Crystal record: VZn3Pt5 (Imm2)

This crystal was built from VPd8 (I4/mmm) by replacing Pd by Zn, then replacing 62.5% of the Zn by Pt in an ordered pattern.

Method
The geometry is from r2SCAN (our DFT code, 500 eV cutoff) under symmetry constraints. Values from the hybrid HSE06 (our DFT code), PBEsol (our DFT code) and the machine-learned potential MACE-MPA-0 follow a separate relaxation.

Computing times, on virtual CPUs of a shared AMD EPYC server
Method | k-points | One run
r2SCAN (our DFT code) | 10×10×10 | 5.2 min on 1 CPU
r2SCAN (GPAW) | 10×10×10 | not given
PBEsol (our DFT code) | 10×10×10 | 3.5 min on 1 CPU
MS-B86bl (VASP) | 10×10×10 | not given
r2SCAN+rVV10 (our DFT code) | 10×10×10 | 1.8 min on 2 CPUs
HSE06 (our DFT code) | 10×10×10 | 2.7 min on 16 CPUs
HISS (our DFT code) | 10×10×10 | 2.8 min on 16 CPUs
MACE-MPA-0 | n/a | under 1 s on 1 CPU
One run is the wall time to compute the 9-atom cell from scratch, at fixed geometry with those k-points, plus any analysis of its bands, orbitals and charges, which differs between methods.

Bulk VZn3Pt5 was computed without spin, since parallel spins gain little or nothing in it. At its relaxed geometry under PBEsol, an antiparallel start keeps its moments and ends about 5 meV per magnetic atom lower, which may be the k-mesh's error, so whether it is magnetic is left open. HSE06 tends to make a metal's bands too wide and its moments too large, so a GGA is often nearer to measurement. The density of states is a broadened average over interpolated bands, and can be 20% or more from the value at the Fermi level itself.

Structure
The crystal is orthorhombic (Imm2). Its primitive cell in extended XYZ format, in Å:
9
Lattice="-4.2116 4.2357 1.8292 4.2116 -4.2357 1.8292 4.2116 4.2357 -1.8292" pbc="T T T"
V 0 8.426 0
Pt 2.859 2.919 0
Pt 1.352 1.411 1.829
Pt 1.353 -1.317 1.829
Pt -1.352 1.411 1.829
Pt 0 5.482 0
Zn 2.775 0.027 0
Zn 5.648 0.027 0
Zn 0 2.793 0

Properties
Formation energy (eV/atom): r2SCAN gives −0.444, HSE06 gives −0.508, PBEsol gives −0.400, MACE-MPA-0 gives −0.425
Volume per atom (Å³): r2SCAN gives 14.50, HSE06 gives 14.58, PBEsol gives 14.27, MACE-MPA-0 gives 14.83
Bulk modulus (GPa): MACE-MPA-0 gives 177
Density of states within 0.4 eV of E_F (states/eV per atom): r2SCAN gives 0.61, HSE06 gives 0.44, PBEsol gives 0.66

It has no band gap in r2SCAN, and the states at the Fermi level are mainly V d and Pt d. It has none in HSE06 or HISS either.

Stability
At 0 K, MACE-MPA-0 finds no imaginary vibration in a supercell of 72 atoms.